Crystal record: Ag2PAs2Br (Pmn21)

The starting structure is that of CuAsS (Pnma), with Cu replaced by Ag and S replaced by equal parts of P and Br in one ordered arrangement.

How was it computed?
VASP relaxed the cell in PBE, with PBE PAW potentials (P, As, Br, Ag), a 450 eV cutoff, Gaussian smearing of 0.1 eV. A copy was also relaxed with the machine-learned potential PET-OMat-S.

Computing times, on virtual CPUs of a shared server
Method | k-points | One run
PBE (VASP) | 9×3×5 | 5.2 min on 1 CPU
PET-OMat-S | n/a | under 1 s on 1 CPU
One run is the wall time to compute the 12-atom cell from scratch, at fixed geometry with those k-points, plus any analysis of its bands, orbitals and charges, which differs between methods.

The density of states is a broadened average over interpolated bands, and can be 20% or more from the value at the Fermi level itself. The formation energy's elemental references include the Br2 molecule and orthorhombic P.

Where are the atoms?
Orthorhombic, Pmn21 (No. 31), with a = 3.719 Å, b = 13.208 Å, c = 6.321 Å
P 2a (0, 0.0688, 0.340)
As 2a (0, 0.2219, 0.153), 2a (0, 0.7845, 0.391)
Br 2a (0, 0.5749, 0.165)
Ag 2a (0, 0.3897, 0.352), 2a (0, 0.9221, 0.099)

What does the calculation predict?
Formation energy (eV/atom): PBE gives 0.050, PET-OMat-S gives 0.047
Volume per atom (Å³): PBE gives 25.87, PET-OMat-S gives 25.86
Bulk modulus (GPa): PET-OMat-S gives 36
Density of states within 0.4 eV of E_F (states/eV per atom): PBE gives 0.37

It has no band gap in PBE.

What is known of its stability?
At 0 K, PET-OMat-S finds no imaginary vibration in a supercell of 48 atoms. In PBE it is unstable against its elements.